Relaxed structures: InAl2P3

One point defect at a time was put into InAl2P3: Al vacancy (site 2 of 2); P interstitial; In interstitial. The perfect cell has 24 atoms. Its lattice was held, and the atoms relaxed.

A neutral Al vacancy (site 2 of 2) in InAl2P3 (P3m1), 24-atom cell, spin-polarized, relaxed in PBE (VASP):
{"group": "P3m1", "cell": {"a": 7.99, "c": 9.808}, "sites": [["Al", "1c", "2/3", "1/3", 0.6562], ["Al", "3d", 0.0027, 0.5013, 0.3431], ["Al", "3d", 0.1638, 0.3276, 0.6566], ["In", "1b", "1/3", "2/3", 0], ["In", "3d", 0.334, 0.167, 0.006], ["P", "1a", 0, 0, 0.5761], ["P", "1b", "1/3", "2/3", 0.2632], ["P", "1c", "2/3", "1/3", 0.8982], ["P", "3d", 0.0017, 0.5009, 0.5854], ["P", "3d", 0.1655, 0.3309, 0.9002], ["P", "3d", 0.3499, 0.175, 0.2642]]}

A neutral P interstitial in InAl2P3 (P3m1), 24-atom cell, spin-polarized, relaxed in PBE (VASP):
25
Lattice="7.9899 0 0 -3.9949 6.9194 0 0 0 9.8084" pbc="T T T"
In 5.998 3.424 0.008
P 2.003 2.4 1.727
P 5.998 3.394 2.551
P 0.007 6.849 2.556
P 4 6.849 2.556
Al -0.017 2.213 3.337
Al 4.024 2.213 3.337
Al -1.992 5.688 3.257
Al 2.003 5.937 3.439
P 2.003 3.634 3.485
P -1.992 5.688 5.589
P -0.037 2.22 5.725
P 4.044 2.22 5.725
P 2.003 5.782 5.809
Al 2.003 1.051 6.314
Al -0.016 4.567 6.367
Al 4.023 4.567 6.367
Al 5.998 1.114 6.562
P 2.003 1.057 8.634
P -0.093 4.649 8.72
P 4.1 4.649 8.72
P 5.998 1.127 8.891
In 2.003 3.489 9.291
In 0.032 0.006 9.796
In 3.974 0.006 9.796

A neutral In interstitial in InAl2P3 (P3m1), 24-atom cell, relaxed in PBE (VASP):
25
Lattice="7.9899 0 0 -3.9949 6.9194 0 0 0 9.8084" pbc="T T T"
In 2.006 3.691 0.162
In 0.194 6.831 0.162
In 3.82 6.831 0.161
P 2.006 1.171 0.516
P -1.989 3.478 2.431
P 2.006 3.563 2.72
P 0.083 6.895 2.72
P 3.93 6.895 2.72
Al -0.023 2.343 3.214
Al 4.035 2.343 3.214
Al -1.989 5.748 3.214
Al 2.006 5.784 3.515
Al 2.005 1.171 5.195
P -0.089 2.381 5.581
P 4.099 2.38 5.581
P -1.989 5.672 5.581
P 2.006 5.784 5.843
Al 6 1.183 6.395
Al -0.001 4.625 6.396
Al 4.013 4.625 6.395
In 2.007 1.172 7.81
P 6.001 1.183 8.76
P -0.002 4.625 8.761
P 4.014 4.625 8.76
In -1.989 3.478 9.742
